Relaxed structures: Si6C5Ge

In Si6C5Ge, one C atom in 15 (site 3 of 5) was replaced by S or As. All runs used one cell of 36 atoms, in which the atoms and the lattice relaxed.

Si6C5Ge (Cm), relaxed in PBE:
{"group": "Cm", "cell": {"a": 10.85, "b": 3.196, "c": 9.531, "beta": 115.85}, "sites": [["C", "2a", 0.0183, 0.5, 0.8962], ["C", "2a", 0.1687, 0.5, 0.043], ["C", "2a", 0.1845, 0.5, 0.5838], ["C", "2a", 0.3078, 0.5, 0.0241], ["C", "2a", 0.3213, 0.5, 0.5685], ["Ge", "2a", 0.1712, 0, 0.1761], ["Si", "2a", 0.0165, 0.5, 0.4028], ["Si", "2a", 0.1686, 0, 0.6879], ["Si", "2a", 0.3332, 0, 0.4582], ["Si", "2a", 0.3497, 0, 0.932], ["Si", "2a", 0.4707, 0.5, 0.2136], ["Si", "2a", 0.4895, 0.5, 0.7639]]}

S substituting for C (site 3 of 5) in Si6C5Ge (Cm), 1 in 15, relaxed in PBE:
36
Lattice="-5.5791 -4.7883 0.1744 -5.5791 4.7883 0.1744 4.3309 0 -8.7908" pbc="T T T"
Si 0.263 0 -8.337
Si -0.029 -2.997 -8.003
Si -0.029 2.997 -8.003
C -1.985 -3.152 -7.651
C -1.985 3.152 -7.651
C -2.173 0 -7.346
Si -2.289 -1.603 -6.419
Si -2.289 1.603 -6.419
Si -7.813 0 -6.342
Si 0.959 0 -6.11
Si -4.556 -1.619 -5.785
Si -4.556 1.619 -5.785
C 0.372 -1.572 -5.111
C 0.372 1.572 -5.111
C -5.157 0 -4.905
C -1.162 -1.615 -4.808
C -1.162 1.615 -4.808
C -6.705 0 -4.722
Si -1.803 0 -3.91
Si -7.277 -1.542 -3.698
Si -7.277 1.542 -3.698
Si -3.964 -3.282 -3.509
Si -3.964 3.282 -3.509
Si -4.032 0 -3.367
Si 0.929 0 -2.104
Si -4.235 -1.745 -1.851
Si -4.235 1.745 -1.851
Ge -1.312 0 -1.485
Ge -6.519 -1.55 -1.25
Ge -6.519 1.55 -1.25
C -3.274 -1.641 -0.204
C -3.274 1.641 -0.204
C -7.283 -3.111 -0.121
C -7.283 3.111 -0.121
S -8.956 0 0.011
C -5.934 0 0.074

As substituting for C (site 3 of 5) in Si6C5Ge (Cm), 1 in 15, relaxed in PBE:
36
Lattice="-5.4949 -4.8597 0.0782 -5.4949 4.8597 0.0782 4.1166 0 -8.7598" pbc="T T T"
Si 0.085 0 -8.057
Si -0.16 -2.997 -7.995
Si -0.16 2.997 -7.995
C -2.094 -3.211 -7.723
C -1.867 0 -7.746
C -2.094 3.211 -7.723
Si -2.248 -1.591 -6.583
Si -2.248 1.591 -6.583
Si -7.742 0 -6.509
Si 1.003 0 -5.952
Si -4.541 -1.613 -5.923
Si -4.541 1.613 -5.923
C 0.381 -1.638 -5.095
C 0.381 1.638 -5.095
C -5.144 0 -5.031
C -1.173 -1.626 -4.92
C -6.687 0 -4.857
C -1.173 1.626 -4.92
Si -1.785 0 -3.977
Si -7.249 -1.613 -3.888
Si -7.249 1.613 -3.888
Si -3.994 -3.164 -3.503
Si -4.03 0 -3.476
Si -3.994 3.164 -3.503
Si 0.962 0 -2.22
Si -4.229 -1.626 -1.816
Si -4.229 1.626 -1.816
Ge -6.567 -1.67 -1.452
Ge -1.279 0 -1.489
Ge -6.567 1.67 -1.452
C -1.701 -1.639 -0.297
C -6.818 0 -0.301
C -1.701 1.639 -0.297
C -3.287 -1.573 -0.154
C -3.287 1.573 -0.154
As -8.791 0 -0.138
